Hexagonal Ti3Cu4SiGe from first principles

Ti3Cu4SiGe was derived from Hf3Cu4Si2 (P-62m) by replacing 50% of the Si by Ge in an ordered pattern, then replacing Hf by Ti.

Method
VASP relaxed the cell in r2SCAN, with PBE PAW potentials (Si, Ti_sv, Cu, Ge_d), a 500 eV cutoff, Gaussian smearing of 0.1 eV. A copy was also relaxed with the machine-learned potential PET-OMAD-S.

Computing times, on virtual CPUs of a shared Intel Xeon server
Method | k-points | One run
r2SCAN (VASP) | 6×6×8 | not given
r2SCAN (GPAW) | 6×6×8 | 2.4 min on 8 CPUs
r2SCAN-L (VASP) | 6×6×8 | not given
PET-OMAD-S | n/a | under 1 s on 1 CPU
PBEsol+DMFT (w2dynamics) | 10×8×8 | not given
One run is the wall time to compute the 9-atom cell from scratch, at fixed geometry with those k-points, plus any analysis of its bands, orbitals and charges, which differs between methods. DMFT's k-points and times are for primitive cells, which can have fewer atoms, and one run covers its bands and all the iterations of its loop.

The density of states is a broadened average over interpolated bands, and can be 20% or more from the value at the Fermi level itself.

Properties
Property | r2SCAN | PET-OMAD-S
Formation energy (eV/atom) | −0.412 | −0.435
Volume per atom (Å³) | 13.78 | 13.53
Bulk modulus (GPa) | n/a | 144
Density of states at E_F (states/eV per atom) | 0.44 | n/a

It has no band gap in r2SCAN, and the states at the Fermi level are mainly Ti d. Dynamical mean-field theory (PBEsol+DMFT in w2dynamics; U = 3.7 eV and J = 0.57 eV on Ti d) describes the paramagnet at 600 K. Such results depend on U and J. The paramagnet is a Fermi liquid. It has a mass enhancement of 1.2 and no large unscreened d moment.

Stability
At 0 K, PET-OMAD-S finds no imaginary vibration in a supercell of 72 atoms.

Structure
data_Ti3Cu4SiGe
_symmetry_space_group_name_H-M 'P-6'
_symmetry_Int_Tables_number 174
_cell_length_a 6.116
_cell_length_b 6.116
_cell_length_c 3.828
_cell_angle_alpha 90
_cell_angle_beta 90
_cell_angle_gamma 120
loop_
_atom_site_label
_atom_site_fract_x
_atom_site_fract_y
_atom_site_fract_z
Ge1 0.3333 0.6667 0.5
Si1 0.6667 0.3333 0.5
Cu1 0 0 0
Cu2 0.2487 0.2399 0.5
Ti1 0.4189 0.0047 0